Crystal record: SrPdS2O (Cmcm)

SrPdS2O was built from SrNiO3 (P63/mmc) by replacing 66.7% of the O by S in an ordered pattern, then replacing Ni by Pd.

Structure relaxed by r2SCAN in our DFT code. Relaxed separately: PBEsol (our DFT code), the hybrid HISS+SOC (our DFT code) and the machine-learned potential PET-OMat-S.

Computing times, on virtual CPUs of a shared AMD EPYC server
Method | k-points | One run
r2SCAN (our DFT code) | 6×6×5 | 58 s on 1 CPU
r2SCAN (VASP) | 6×6×5 | not given
PBEsol (our DFT code) | 6×6×5 | 36 s on 1 CPU
rMS-RPBEl (VASP) | 6×6×5 | not given
r2SCAN+rVV10 (our DFT code) | 6×6×5 | 45 s on 1 CPU
HSE06 (VASP) | 4×4×3 | not given
HISS+SOC (our DFT code) | 6×6×5 | 4.4 min on 16 CPUs
PET-OMat-S | n/a | under 1 s on 1 CPU
PBEsol+DMFT (w2dynamics) | 8×6×8 | not given
One run is the wall time to compute the 10-atom cell from scratch, at fixed geometry with those k-points, plus any analysis of its bands, orbitals and charges, which differs between methods. DMFT's k-points and times are for primitive cells, which can have fewer atoms, and one run covers its bands and all the iterations of its loop.

A machine-learned potential finds that this structure, once disturbed, distorts and gains at least 129 meV per atom. The formation energy's elemental references include the S8 molecule. HISS is a doubly range-separated hybrid on PBE, with exact exchange only at middle range. The density of states is a broadened average over interpolated bands, and can be 20% or more from the value at the Fermi level itself.

The crystal is orthorhombic (Cmcm). Its primitive cell in extended XYZ format, in Å:
10
Lattice="6.5015 0.7794 0 -2.5757 4.4613 0 0 0 6.0359" pbc="T T T"
S 3.363 3.261 4.527
S 0.562 1.98 1.509
S -0.58 3.958 1.509
S 4.506 1.282 4.527
O 1.153 0.665 4.527
O 2.773 4.575 1.509
Pd 0 0 3.018
Pd 0 0 0
Sr 0.226 3.105 4.527
Sr 3.699 2.136 1.509

Property | r2SCAN | PBEsol | HISS+SOC | PET-OMat-S
Formation energy (eV/atom) | −1.147 | −1.073 | n/a | n/a
Volume per atom (Å³) | 18.72 | 18.07 | 19.14 | 19.17
Density of states at E_F (states/eV per atom) | 0.41 | 0.48 | n/a | n/a
Highest phonon at Γ (cm⁻¹) | n/a | 521 | n/a | 489

It has no band gap in r2SCAN, and the states at the Fermi level are mainly S p and Pd d. Dynamical mean-field theory (PBEsol+DMFT in w2dynamics; U = 5.2 eV and J = 0.7 eV on Pd d; a static U of 8 eV on O p and 3 eV on S p) describes the paramagnet at 600 K. Such results depend on U and J, and some true Mott insulators stay metals. The paramagnet is a Fermi liquid. It has a mass enhancement of 1.1 and no large unscreened d moment.

At 0 K, PBEsol finds it unstable, with imaginary vibration at the zone centre (down to 97i cm⁻¹).